Relaxed structures: Zn2SSe

One point defect at a time was put into Zn2SSe: S vacancy (site 1 of 3); Se-on-S antisite (site 2 of 3); Zn vacancy (site 4 of 6). The perfect cell has 48 atoms. Its lattice was held, and the atoms relaxed.

A neutral S vacancy (site 1 of 3) in Zn2SSe (P3m1), 48-atom cell, relaxed in PBEsol:
47
Lattice="-7.7642 0 0 3.8821 -6.724 0 0 0 19.0758" pbc="T T T"
Se -1.954 -5.614 0.802
Se 1.928 -5.598 0.814
Se -3.911 -2.261 0.779
Se 0.001 -2.26 0.814
Zn -1.912 -5.59 3.248
Zn -3.851 -2.226 3.225
Zn 1.963 -5.569 3.274
Zn 0.043 -2.244 3.274
S -3.841 -4.453 3.993
S 0.013 -4.478 4.046
S -5.774 -1.104 3.993
S -1.906 -1.103 3.978
Zn -3.792 -4.395 6.317
Zn -5.699 -1.091 6.317
Zn -1.923 -1.113 6.291
Zn 0.019 -4.475 6.39
Se -3.804 -6.682 7.126
Se -5.776 -3.338 7.185
Se 0.1 -6.72 7.335
Se -1.885 -3.281 7.335
Zn -3.338 -6.412 9.444
Zn 1.882 -3.399 9.622
Zn -1.993 -3.029 9.864
Zn -3.617 -0.216 9.864
S -0.041 -4.509 10.321
S -3.877 -4.414 10.372
S -5.759 -1.155 10.372
Zn -2.16 -1.25 12.005
Zn -0.009 -4.491 12.635
Zn -3.984 -4.558 12.706
Zn -5.937 -1.176 12.706
Se 1.853 -5.817 13.371
Se -0.227 -2.216 13.371
Se -1.982 -5.63 13.513
Se -3.935 -2.275 13.455
Zn 1.886 -5.68 15.844
Zn -0.092 -2.255 15.844
Zn -1.989 -5.634 15.941
Zn -3.925 -2.269 15.902
S 1.867 -3.407 16.562
S -0.055 -0.034 16.648
S -1.992 -3.387 16.656
S -3.927 -0.036 16.656
Zn 1.911 -3.382 18.904
Zn -1.951 -3.367 18.981
Zn -3.889 -0.01 18.981
Zn -0.026 -0.018 18.98

A neutral Se-on-S antisite (site 2 of 3) in Zn2SSe (P3m1), 48-atom cell, relaxed in PBEsol:
{"group": "P3m1", "cell": {"a": 7.764, "c": 19.076}, "sites": [["S", "1a", 0, 0, 0.5413], ["S", "1c", "2/3", "1/3", 0.8725], ["S", "3d", 0.0006, 0.5003, 0.208], ["S", "3d", 0.1667, 0.3334, 0.8742], ["S", "3d", 0.5002, 0.0005, 0.5421], ["Se", "1a", 0, 0, 0.2083], ["Se", "1b", "1/3", "2/3", 0.0423], ["Se", "1b", "1/3", "2/3", 0.7092], ["Se", "1c", "2/3", "1/3", 0.3759], ["Se", "3d", 0.1681, 0.3361, 0.3769], ["Se", "3d", 0.3327, 0.1663, 0.709], ["Se", "3d", 0.3352, 0.1676, 0.0412], ["Zn", "1a", 0, 0, 0.3347], ["Zn", "1a", 0, 0, 0.6624], ["Zn", "1b", "1/3", "2/3", 0.1699], ["Zn", "1b", "1/3", "2/3", 0.8368], ["Zn", "1c", "2/3", "1/3", 0.5042], ["Zn", "1c", "2/3", "1/3", 0.9935], ["Zn", "3d", 0.1667, 0.3334, 0.9958], ["Zn", "3d", 0.1673, 0.3345, 0.5047], ["Zn", "3d", 0.3324, 0.1662, 0.8366], ["Zn", "3d", 0.3432, 0.1716, 0.1687], ["Zn", "3d", 0.5001, 0.0002, 0.6633], ["Zn", "3d", 0.5003, 0.0006, 0.3294]]}
